Relaxed structures: Ba2Zn2Al

In Ba2Zn2Al, one Zn atom in 12 (9-fold site) was replaced by Mg or Ag. All runs used one cell of 30 atoms, in which the atoms and the lattice relaxed.

Ba2Zn2Al (C2/m), relaxed in PBEsol:
{"group": "C2/m", "cell": {"a": 11.279, "b": 4.932, "c": 11.342, "beta": 117.54}, "sites": [["Al", "4i", 0.1356, 0.5, 0.361], ["Ba", "4i", 0.0974, 0, 0.8775], ["Ba", "4i", 0.1811, 0.5, 0.6702], ["Zn", "4i", 0.093, 0, 0.4541], ["Zn", "4i", 0.0952, 0.5, 0.1141]]}

Ba2Zn2Al (C2/m), relaxed in r2SCAN:
{"group": "C2/m", "cell": {"a": 11.589, "b": 5.012, "c": 11.708, "beta": 118.39}, "sites": [["Al", "4i", 0.1305, 0.5, 0.3528], ["Ba", "4i", 0.0974, 0, 0.8765], ["Ba", "4i", 0.1792, 0.5, 0.6624], ["Zn", "4i", 0.0917, 0.5, 0.1131], ["Zn", "4i", 0.0988, 0, 0.4521]]}

Ba2Zn2Al (C2/m), relaxed in HSE06 (doubtful: it relaxed to a cell whose proportions differ from the given one's by over 8%):
{"group": "C2/m", "cell": {"a": 12.399, "b": 4.844, "c": 12.112, "beta": 119.25}, "sites": [["Al", "4i", 0.2211, 0.5, 0.3451], ["Ba", "4i", 0.0171, 0, 0.3486], ["Ba", "4i", 0.2092, 0, 0.118], ["Zn", "4i", 0.0146, 0.5, 0.1174], ["Zn", "4i", 0.1772, 0.5, 0.5613]]}

Mg substituting for Zn (9-fold site) in Ba2Zn2Al (C2/m), 1 in 12, relaxed in PBEsol:
30
Lattice="-5.6957 -7.3703 0.1923 -5.6957 7.3703 0.1923 -5.714 0 -9.9999" pbc="T T T"
Zn -11.844 -4.885 -8.634
Ba -9.597 -2.481 -8.563
Ba -9.597 2.481 -8.563
Zn -11.844 4.885 -8.634
Zn -11.895 0 -8.455
Ba -15.286 0 -8.44
Ba -7.493 0 -6.646
Ba -13.169 -2.449 -6.331
Ba -13.169 2.449 -6.331
Al -10.915 -4.923 -6.165
Al -10.915 4.923 -6.165
Al -10.87 0 -6.088
Zn -4.206 0 -5.494
Zn -9.88 -2.456 -5.223
Zn -9.88 2.456 -5.223
Zn -7.242 -2.435 -4.399
Zn -7.242 2.435 -4.399
Zn -12.906 0 -4.149
Al -6.272 0 -3.603
Al -6.196 -4.889 -3.465
Al -6.196 4.889 -3.465
Ba -3.932 -2.426 -3.311
Ba -3.932 2.426 -3.311
Ba -9.632 0 -3.049
Ba -1.57 0 -1.162
Zn -5.245 -4.804 -0.985
Ba -7.595 -2.508 -1.017
Mg -5.224 0 -0.958
Ba -7.595 2.508 -1.017
Zn -5.245 4.804 -0.985

Mg substituting for Zn (9-fold site) in Ba2Zn2Al (C2/m), 1 in 12, relaxed in HSE06 (doubtful: it relaxed to a cell whose proportions differ from the given one's by over 8%):
30
Lattice="-6.2687 -7.2412 0.0226 -6.2687 7.2412 0.0226 -6.6086 0 -10.6469" pbc="T T T"
Zn -13.398 -4.802 -9.366
Ba -17.221 0 -9.351
Zn -13.398 4.802 -9.366
Ba -10.947 -2.448 -9.314
Ba -10.947 2.448 -9.314
Zn -13.44 0 -9.243
Al -12.174 -4.829 -6.955
Al -12.174 4.829 -6.955
Ba -8.477 -4.834 -6.898
Al -12.161 0 -6.92
Ba -8.499 0 -6.949
Ba -8.477 4.834 -6.898
Zn -5.236 0 -6.006
Zn -11.473 -2.414 -5.945
Zn -11.473 2.414 -5.945
Zn -7.703 -2.411 -4.664
Zn -7.703 2.411 -4.664
Zn -13.929 0 -4.607
Ba -10.67 -4.84 -3.744
Al -6.977 -4.814 -3.662
Ba -10.667 0 -3.698
Al -7.044 0 -3.735
Ba -10.67 4.84 -3.744
Al -6.977 4.814 -3.662
Ba -8.237 -2.465 -1.256
Ba -8.237 2.465 -1.256
Zn -5.716 -4.754 -1.245
Mg -5.68 0 -1.201
Ba -1.767 0 -1.221
Zn -5.716 4.754 -1.245

Ag substituting for Zn (9-fold site) in Ba2Zn2Al (C2/m), 1 in 12, relaxed in PBEsol:
30
Lattice="-5.6669 -7.3429 0.2029 -5.6669 7.3429 0.2029 -5.6658 0 -9.9353" pbc="T T T"
Zn -11.776 -4.857 -8.565
Ba -9.531 -2.427 -8.555
Ba -9.531 2.427 -8.555
Zn -11.776 4.857 -8.565
Zn -11.791 0 -8.473
Ba -15.265 0 -8.361
Ba -7.425 0 -6.541
Ba -13.1 -2.433 -6.293
Ba -13.1 2.433 -6.293
Al -10.842 -4.889 -6.095
Al -10.81 0 -6.053
Al -10.842 4.889 -6.095
Zn -4.162 0 -5.423
Zn -9.817 -2.45 -5.193
Zn -9.817 2.45 -5.193
Zn -7.201 -2.446 -4.343
Zn -7.201 2.446 -4.343
Zn -12.842 0 -4.114
Al -6.181 0 -3.493
Al -6.174 -4.887 -3.435
Al -6.174 4.887 -3.435
Ba -3.912 -2.437 -3.232
Ba -3.912 2.437 -3.232
Ba -9.588 0 -3.004
Ba -1.741 0 -1.178
Zn -5.216 -4.857 -0.971
Ba -7.432 -2.399 -0.972
Ag -5.186 0 -0.995
Ba -7.432 2.399 -0.972
Zn -5.216 4.857 -0.971

Ag substituting for Zn (9-fold site) in Ba2Zn2Al (C2/m), 1 in 12, relaxed in HSE06 (doubtful: it relaxed to a cell whose proportions differ from the given one's by over 8%):
30
Lattice="-6.1641 -7.2702 0.0359 -6.1641 7.2702 0.0359 -6.4791 0 -10.582" pbc="T T T"
Zn -13.159 -4.841 -9.296
Ba -10.758 -2.434 -9.296
Ba -16.944 0 -9.279
Ba -10.758 2.434 -9.296
Zn -13.159 4.841 -9.296
Zn -13.149 0 -9.221
Al -11.953 -4.85 -6.875
Ba -8.334 0 -6.904
Al -11.953 4.85 -6.875
Ba -14.477 -2.405 -6.826
Al -11.929 0 -6.833
Ba -14.477 2.405 -6.826
Zn -5.054 0 -5.95
Zn -11.188 -2.431 -5.891
Zn -11.188 2.431 -5.891
Zn -7.64 -2.429 -4.628
Zn -13.754 0 -4.568
Zn -7.64 2.429 -4.628
Ba -4.35 -2.413 -3.676
Al -6.863 0 -3.719
Ba -4.35 2.413 -3.676
Al -6.881 -4.844 -3.632
Ba -10.492 0 -3.632
Al -6.881 4.844 -3.632
Zn -5.65 -4.855 -1.222
Ba -7.991 -2.388 -1.206
Ag -5.615 0 -1.207
Ba -1.88 0 -1.249
Ba -7.991 2.388 -1.206
Zn -5.65 4.855 -1.222
